Relaxed structures: Sn2GeTe4

In Sn2GeTe4, a fraction x of the Te atoms was replaced by Se. Every composition used one cell of 7 atoms with 4 of these sites, and the atoms and the lattice relaxed.

Sn2GeTe4 (C2/m), relaxed in PBEsol (our DFT code):
{"group": "C2/m", "cell": {"a": 15.854, "b": 4.118, "c": 7.255, "beta": 117.0}, "sites": [["Ge", "2a", 0, 0, 0], ["Sn", "4i", 0.2462, 0.5, 0.7279], ["Te", "4i", 0.1149, 0, 0.449], ["Te", "4i", 0.1191, 0.5, 0.9511]]}

Sn2GeTe4 (C2/m), relaxed in optPBE-vdW (VASP):
{"group": "C2/m", "cell": {"a": 16.108, "b": 4.251, "c": 7.475, "beta": 116.69}, "sites": [["Ge", "2a", 0, 0, 0], ["Sn", "4i", 0.2428, 0.5, 0.7223], ["Te", "4i", 0.1141, 0, 0.4475], ["Te", "4i", 0.1219, 0.5, 0.9598]]}

Sn2GeTe4 (C2/m), relaxed in r2SCAN (our DFT code):
{"group": "C2/m", "cell": {"a": 16.014, "b": 4.186, "c": 7.386, "beta": 116.86}, "sites": [["Ge", "2a", 0, 0, 0], ["Sn", "4i", 0.2427, 0.5, 0.7246], ["Te", "4i", 0.1173, 0, 0.4467], ["Te", "4i", 0.1217, 0.5, 0.9611]]}

Sn2GeTe4 (C2/m), relaxed in HSE06 (our DFT code):
{"group": "C2/m", "cell": {"a": 15.948, "b": 4.152, "c": 7.369, "beta": 116.88}, "sites": [["Ge", "2a", 0, 0, 0], ["Sn", "4i", 0.2431, 0.5, 0.7239], ["Te", "4i", 0.1169, 0, 0.4458], ["Te", "4i", 0.1226, 0.5, 0.9613]]}

Sn2GeTe4 (C2/m), relaxed in HISS+SOC (our DFT code):
{"group": "C2/m", "cell": {"a": 15.891, "b": 4.15, "c": 7.354, "beta": 116.83}, "sites": [["Ge", "2a", 0, 0, 0], ["Sn", "4i", 0.2417, 0.5, 0.723], ["Te", "4i", 0.1173, 0, 0.4458], ["Te", "4i", 0.1228, 0.5, 0.9627]]}

Sn2GeTe4 (C2/m), relaxed in LDA (CP2K):
{"group": "C2/m", "cell": {"a": 15.683, "b": 4.121, "c": 7.242, "beta": 116.71}, "sites": [["Ge", "2a", 0, 0, 0], ["Sn", "4i", 0.2441, 0.5, 0.7235], ["Te", "4i", 0.1145, 0, 0.4498], ["Te", "4i", 0.1216, 0.5, 0.9572]]}

Sn2GeTe3Se (Cm), relaxed in r2SCAN (our DFT code):
{"group": "Cm", "cell": {"a": 15.695, "b": 4.129, "c": 7.31, "beta": 115.64}, "sites": [["Ge", "2a", 0.0014, 0, 0.0244], ["Se", "2a", 0.3705, 0.5, 0.1777], ["Sn", "2a", 0.2472, 0.5, 0.762], ["Sn", "2a", 0.2615, 0, 0.2373], ["Te", "2a", 0.1179, 0.5, 0.2901], ["Te", "2a", 0.119, 0, 0.7929], ["Te", "2a", 0.3825, 0, 0.7156]]}

Sn2GeTe3Se (Cm), relaxed in HSE06 (our DFT code):
{"group": "Cm", "cell": {"a": 15.635, "b": 4.104, "c": 7.313, "beta": 115.71}, "sites": [["Ge", "2a", 0.0012, 0, 0.0259], ["Se", "2a", 0.3709, 0.5, 0.1755], ["Sn", "2a", 0.2475, 0.5, 0.7631], ["Sn", "2a", 0.2611, 0, 0.2364], ["Te", "2a", 0.1183, 0.5, 0.2901], ["Te", "2a", 0.1193, 0, 0.7929], ["Te", "2a", 0.3816, 0, 0.7161]]}

Sn2GeTe3Se (Cm), relaxed in HISS+SOC (our DFT code):
{"group": "Cm", "cell": {"a": 15.593, "b": 4.098, "c": 7.316, "beta": 115.71}, "sites": [["Ge", "2a", 0.0018, 0, 0.0305], ["Se", "2a", 0.3701, 0.5, 0.1724], ["Sn", "2a", 0.2472, 0.5, 0.7612], ["Sn", "2a", 0.2627, 0, 0.2367], ["Te", "2a", 0.117, 0.5, 0.2891], ["Te", "2a", 0.1206, 0, 0.7936], ["Te", "2a", 0.3806, 0, 0.7164]]}

Sn2GeTe3Se (Cm), relaxed in LDA (CP2K):
{"group": "Cm", "cell": {"a": 15.402, "b": 4.057, "c": 7.146, "beta": 115.3}, "sites": [["Ge", "2a", 0.001, 0, 0.0228], ["Se", "2a", 0.3715, 0.5, 0.1837], ["Sn", "2a", 0.2494, 0.5, 0.7658], ["Sn", "2a", 0.2588, 0, 0.2351], ["Te", "2a", 0.117, 0, 0.7865], ["Te", "2a", 0.1172, 0.5, 0.2956], ["Te", "2a", 0.3851, 0, 0.7105]]}

Sn2GeTe2Se2 (C2/m), relaxed in optPBE-vdW (VASP) (doubtful: this method may have relaxed the cell to another structure than the given one):
{"group": "C2/m", "cell": {"a": 14.657, "b": 4.282, "c": 7.128, "beta": 109.34}, "sites": [["Ge", "2a", 0, 0, 0], ["Se", "4i", 0.1331, 0.5, 0.0003], ["Sn", "4i", 0.2247, 0.5, 0.7228], ["Te", "4i", 0.0899, 0, 0.4528]]}

Sn2GeTe2Se2 (C2/m), relaxed in r2SCAN (our DFT code):
{"group": "C2/m", "cell": {"a": 14.987, "b": 4.064, "c": 7.109, "beta": 113.59}, "sites": [["Ge", "2a", 0, 0, 0], ["Se", "4i", 0.1282, 0.5, 0.9832], ["Sn", "4i", 0.2375, 0.5, 0.7312], ["Te", "4i", 0.1092, 0, 0.4496]]}

Sn2GeTe2Se2 (C2/m), relaxed in HSE06 (our DFT code):
{"group": "C2/m", "cell": {"a": 14.935, "b": 4.034, "c": 7.092, "beta": 113.47}, "sites": [["Ge", "2a", 0, 0, 0], ["Se", "4i", 0.1288, 0.5, 0.9836], ["Sn", "4i", 0.2379, 0.5, 0.7305], ["Te", "4i", 0.1089, 0, 0.4492]]}

Sn2GeTe2Se2 (C2/m), relaxed in HISS+SOC (our DFT code):
{"group": "C2/m", "cell": {"a": 14.875, "b": 4.034, "c": 7.056, "beta": 113.23}, "sites": [["Ge", "2a", 0, 0, 0], ["Se", "4i", 0.1295, 0.5, 0.9853], ["Sn", "4i", 0.2359, 0.5, 0.7301], ["Te", "4i", 0.1096, 0, 0.4495]]}

Sn2GeTe2Se2 (C2/m), relaxed in LDA (CP2K):
{"group": "C2/m", "cell": {"a": 14.568, "b": 4.014, "c": 6.992, "beta": 112.79}, "sites": [["Ge", "2a", 0, 0, 0], ["Se", "4i", 0.1288, 0.5, 0.9868], ["Sn", "4i", 0.2359, 0.5, 0.7287], ["Te", "4i", 0.105, 0, 0.4502]]}

Sn2GeTeSe3 (Cm), relaxed in r2SCAN (our DFT code):
{"group": "Cm", "cell": {"a": 14.993, "b": 3.994, "c": 7.084, "beta": 115.71}, "sites": [["Ge", "2a", 0.0055, 0, 0.9807], ["Se", "2a", 0.1248, 0.5, 0.9723], ["Se", "2a", 0.371, 0, 0.0149], ["Se", "2a", 0.3809, 0.5, 0.5634], ["Sn", "2a", 0.2411, 0.5, 0.735], ["Sn", "2a", 0.2689, 0, 0.2856], ["Te", "2a", 0.1078, 0, 0.448]]}

Sn2GeTeSe3 (Cm), relaxed in HSE06 (our DFT code):
{"group": "Cm", "cell": {"a": 14.94, "b": 3.98, "c": 7.117, "beta": 115.98}, "sites": [["Ge", "2a", 0.0048, 0, 0.9769], ["Se", "2a", 0.1247, 0.5, 0.9724], ["Se", "2a", 0.3702, 0, 0.0101], ["Se", "2a", 0.3811, 0.5, 0.5682], ["Sn", "2a", 0.2418, 0.5, 0.7354], ["Sn", "2a", 0.2683, 0, 0.2866], ["Te", "2a", 0.1091, 0, 0.4504]]}

Sn2GeTeSe3 (Cm), relaxed in HISS+SOC (our DFT code) (doubtful: it relaxed to a cell whose proportions differ from the given one's by over 8%):
{"group": "Cm", "cell": {"a": 14.593, "b": 3.98, "c": 7.59, "beta": 116.42}, "sites": [["Ge", "2a", 0.4946, 0.5, 0.0496], ["Se", "2a", 0.1179, 0, 0.4146], ["Se", "2a", 0.1404, 0.5, 0.0209], ["Se", "2a", 0.3759, 0, 0.0401], ["Sn", "2a", 0.2237, 0.5, 0.6836], ["Sn", "2a", 0.2621, 0, 0.2554], ["Te", "2a", 0.3853, 0.5, 0.5358]]}

Sn2GeTeSe3 (Cm), relaxed in LDA (CP2K):
{"group": "Cm", "cell": {"a": 14.525, "b": 3.95, "c": 6.906, "beta": 114.65}, "sites": [["Ge", "2a", 0.4976, 0.5, 0.0185], ["Se", "2a", 0.115, 0, 0.4431], ["Se", "2a", 0.1258, 0.5, 0.9834], ["Se", "2a", 0.3714, 0, 0.0188], ["Sn", "2a", 0.2316, 0.5, 0.7148], ["Sn", "2a", 0.2612, 0, 0.2703], ["Te", "2a", 0.3974, 0.5, 0.5512]]}

Sn2GeSe4 (C2/m), relaxed in optPBE-vdW (VASP):
{"group": "C2/m", "cell": {"a": 15.008, "b": 4.015, "c": 7.04, "beta": 116.26}, "sites": [["Ge", "2a", 0, 0, 0], ["Se", "4i", 0.1155, 0, 0.441], ["Se", "4i", 0.1251, 0.5, 0.9752], ["Sn", "4i", 0.2328, 0.5, 0.7178]]}

Sn2GeSe4 (C2/m), relaxed in r2SCAN (our DFT code):
{"group": "C2/m", "cell": {"a": 15.006, "b": 3.937, "c": 6.913, "beta": 116.6}, "sites": [["Ge", "2a", 0, 0, 0], ["Se", "4i", 0.1203, 0, 0.4429], ["Se", "4i", 0.1231, 0.5, 0.9715], ["Sn", "4i", 0.2351, 0.5, 0.7234]]}

Sn2GeSe4 (C2/m), relaxed in HSE06 (our DFT code):
{"group": "C2/m", "cell": {"a": 15.021, "b": 3.914, "c": 6.912, "beta": 116.75}, "sites": [["Ge", "2a", 0, 0, 0], ["Se", "4i", 0.1209, 0, 0.4419], ["Se", "4i", 0.1234, 0.5, 0.9712], ["Sn", "4i", 0.236, 0.5, 0.7238]]}

Sn2GeSe4 (C2/m), relaxed in HISS+SOC (our DFT code):
{"group": "C2/m", "cell": {"a": 14.949, "b": 3.904, "c": 6.861, "beta": 116.48}, "sites": [["Ge", "2a", 0, 0, 0], ["Se", "4i", 0.1218, 0, 0.4439], ["Se", "4i", 0.1239, 0.5, 0.9727], ["Sn", "4i", 0.2341, 0.5, 0.7234]]}

Sn2GeSe4 (C2/m), relaxed in LDA (CP2K):
{"group": "C2/m", "cell": {"a": 14.631, "b": 3.879, "c": 6.804, "beta": 116.22}, "sites": [["Ge", "2a", 0, 0, 0], ["Se", "4i", 0.1165, 0, 0.4425], ["Se", "4i", 0.1239, 0.5, 0.9733], ["Sn", "4i", 0.2346, 0.5, 0.7203]]}
